Relaxed structures: LiZrRhSn

In LiZrRhSn, one Rh atom in 8 was replaced by Co, Ni or Pd. All runs used one cell of 32 atoms, in which the atoms and the lattice relaxed.

LiZrRhSn (F-43m), relaxed in r2SCAN+rVV10:
{"group": "F-43m", "cell": {"a": 6.422}, "sites": [["Li", "4a", 0, 0, 0], ["Rh", "4b", 0, 0, 0.5], ["Sn", "4c", 0.25, 0.25, 0.25], ["Zr", "4d", 0.25, 0.25, 0.75]]}

Co substituting for Rh in LiZrRhSn (F-43m), 1 in 8, relaxed in r2SCAN:
{"group": "F-43m", "cell": {"a": 12.843}, "sites": [["Co", "4d", 0.25, 0.25, 0.75], ["Li", "4a", 0, 0, 0], ["Li", "4b", 0, 0, 0.5], ["Li", "24g", 0.0027, 0.25, 0.25], ["Rh", "4c", 0.25, 0.25, 0.25], ["Rh", "24f", 0, 0, 0.2491], ["Sn", "16e", 0.1244, 0.1244, 0.3756], ["Sn", "16e", 0.1271, 0.1271, 0.8729], ["Zr", "16e", 0.1246, 0.1246, 0.1246], ["Zr", "16e", 0.1273, 0.1273, 0.6273]]}

Co substituting for Rh in LiZrRhSn (F-43m), 1 in 8, relaxed in PBEsol:
{"group": "F-43m", "cell": {"a": 12.752}, "sites": [["Co", "4d", 0.25, 0.25, 0.75], ["Li", "4a", 0, 0, 0], ["Li", "4b", 0, 0, 0.5], ["Li", "24g", 0.0028, 0.25, 0.25], ["Rh", "4c", 0.25, 0.25, 0.25], ["Rh", "24f", 0, 0, 0.2492], ["Sn", "16e", 0.1244, 0.1244, 0.3756], ["Sn", "16e", 0.1272, 0.1272, 0.8728], ["Zr", "16e", 0.1246, 0.1246, 0.1246], ["Zr", "16e", 0.1272, 0.1272, 0.6272]]}

Co substituting for Rh in LiZrRhSn (F-43m), 1 in 8, relaxed in r2SCAN+rVV10:
{"group": "F-43m", "cell": {"a": 12.803}, "sites": [["Co", "4d", 0.25, 0.25, 0.75], ["Li", "4a", 0, 0, 0], ["Li", "4b", 0, 0, 0.5], ["Li", "24g", 0.0027, 0.25, 0.25], ["Rh", "4c", 0.25, 0.25, 0.25], ["Rh", "24f", 0, 0, 0.2491], ["Sn", "16e", 0.1244, 0.1244, 0.3756], ["Sn", "16e", 0.1271, 0.1271, 0.8729], ["Zr", "16e", 0.1246, 0.1246, 0.1246], ["Zr", "16e", 0.1273, 0.1273, 0.6273]]}

Ni substituting for Rh in LiZrRhSn (F-43m), 1 in 8, spin-polarized, relaxed in r2SCAN:
{"group": "F-43m", "cell": {"a": 12.862}, "sites": [["Li", "4a", 0, 0, 0], ["Li", "4b", 0, 0, 0.5], ["Li", "24g", 0.0041, 0.25, 0.25], ["Ni", "4d", 0.25, 0.25, 0.75], ["Rh", "4c", 0.25, 0.25, 0.25], ["Rh", "24f", 0, 0, 0.2493], ["Sn", "16e", 0.1247, 0.1247, 0.3753], ["Sn", "16e", 0.1272, 0.1272, 0.8728], ["Zr", "16e", 0.1245, 0.1245, 0.1245], ["Zr", "16e", 0.1267, 0.1267, 0.6267]]}

Ni substituting for Rh in LiZrRhSn (F-43m), 1 in 8, spin-polarized, relaxed in PBEsol:
{"group": "F-43m", "cell": {"a": 12.771}, "sites": [["Li", "4a", 0, 0, 0], ["Li", "4b", 0, 0, 0.5], ["Li", "24g", 0.0041, 0.25, 0.25], ["Ni", "4d", 0.25, 0.25, 0.75], ["Rh", "4c", 0.25, 0.25, 0.25], ["Rh", "24f", 0, 0, 0.2494], ["Sn", "16e", 0.1247, 0.1247, 0.3753], ["Sn", "16e", 0.1272, 0.1272, 0.8728], ["Zr", "16e", 0.1245, 0.1245, 0.1245], ["Zr", "16e", 0.1267, 0.1267, 0.6267]]}

Ni substituting for Rh in LiZrRhSn (F-43m), 1 in 8, spin-polarized, relaxed in r2SCAN+rVV10:
{"group": "F-43m", "cell": {"a": 12.822}, "sites": [["Li", "4a", 0, 0, 0], ["Li", "4b", 0, 0, 0.5], ["Li", "24g", 0.0041, 0.25, 0.25], ["Ni", "4d", 0.25, 0.25, 0.75], ["Rh", "4c", 0.25, 0.25, 0.25], ["Rh", "24f", 0, 0, 0.2493], ["Sn", "16e", 0.1247, 0.1247, 0.3753], ["Sn", "16e", 0.1272, 0.1272, 0.8728], ["Zr", "16e", 0.1245, 0.1245, 0.1245], ["Zr", "16e", 0.1267, 0.1267, 0.6267]]}

Pd substituting for Rh in LiZrRhSn (F-43m), 1 in 8, relaxed in r2SCAN:
{"group": "F-43m", "cell": {"a": 12.913}, "sites": [["Li", "4a", 0, 0, 0], ["Li", "4b", 0, 0, 0.5], ["Li", "24g", 0.0013, 0.25, 0.25], ["Pd", "4d", 0.25, 0.25, 0.75], ["Rh", "4c", 0.25, 0.25, 0.25], ["Rh", "24f", 0, 0, 0.2507], ["Sn", "16e", 0.1246, 0.1246, 0.8754], ["Sn", "16e", 0.1254, 0.1254, 0.3746], ["Zr", "16e", 0.124, 0.124, 0.624], ["Zr", "16e", 0.1251, 0.1251, 0.1251]]}

Pd substituting for Rh in LiZrRhSn (F-43m), 1 in 8, relaxed in PBEsol:
{"group": "F-43m", "cell": {"a": 12.82}, "sites": [["Li", "4a", 0, 0, 0], ["Li", "4b", 0, 0, 0.5], ["Li", "24g", 0.0013, 0.25, 0.25], ["Pd", "4d", 0.25, 0.25, 0.75], ["Rh", "4c", 0.25, 0.25, 0.25], ["Rh", "24f", 0, 0, 0.2506], ["Sn", "16e", 0.1246, 0.1246, 0.8754], ["Sn", "16e", 0.1254, 0.1254, 0.3746], ["Zr", "16e", 0.1241, 0.1241, 0.6241], ["Zr", "16e", 0.125, 0.125, 0.125]]}

Pd substituting for Rh in LiZrRhSn (F-43m), 1 in 8, relaxed in r2SCAN+rVV10:
{"group": "F-43m", "cell": {"a": 12.872}, "sites": [["Li", "4a", 0, 0, 0], ["Li", "4b", 0, 0, 0.5], ["Li", "24g", 0.0013, 0.25, 0.25], ["Pd", "4d", 0.25, 0.25, 0.75], ["Rh", "4c", 0.25, 0.25, 0.25], ["Rh", "24f", 0, 0, 0.2506], ["Sn", "16e", 0.1246, 0.1246, 0.8754], ["Sn", "16e", 0.1254, 0.1254, 0.3746], ["Zr", "16e", 0.1241, 0.1241, 0.6241], ["Zr", "16e", 0.1251, 0.1251, 0.1251]]}
